Relaxed structures: LiIrAl2

In LiIrAl2, every Li atom was replaced by Co or Rh. Each began in the structure of LiIrAl2, and the atoms and the lattice relaxed within its symmetry.

LiIrAl2 (Fm-3m), relaxed in PBE (VASP):
{"group": "Fm-3m", "cell": {"a": 6.04}, "sites": [["Al", "8c", 0.25, 0.25, 0.25], ["Ir", "4a", 0, 0, 0], ["Li", "4b", 0, 0, 0.5]]}

RhIrAl2 (Fm-3m), relaxed in PBE (VASP):
{"group": "Fm-3m", "cell": {"a": 6.019}, "sites": [["Al", "8c", 0.25, 0.25, 0.25], ["Ir", "4a", 0, 0, 0], ["Rh", "4b", 0, 0, 0.5]]}

CoIrAl2 (Fm-3m), held on the lattice of LiIrAl2, spin-polarized, relaxed in PBE (VASP):
{"group": "Fm-3m", "cell": {"a": 6.04}, "sites": [["Al", "8c", 0.25, 0.25, 0.25], ["Co", "4b", 0, 0, 0.5], ["Ir", "4a", 0, 0, 0]]}

CoIrAl2 (Fm-3m), held on the lattice of LiIrAl2, spin-polarized, relaxed in PBEsol (Quantum ESPRESSO):
{"group": "Fm-3m", "cell": {"a": 5.99}, "sites": [["Al", "8c", 0.25, 0.25, 0.25], ["Co", "4b", 0, 0, 0.5], ["Ir", "4a", 0, 0, 0]]}
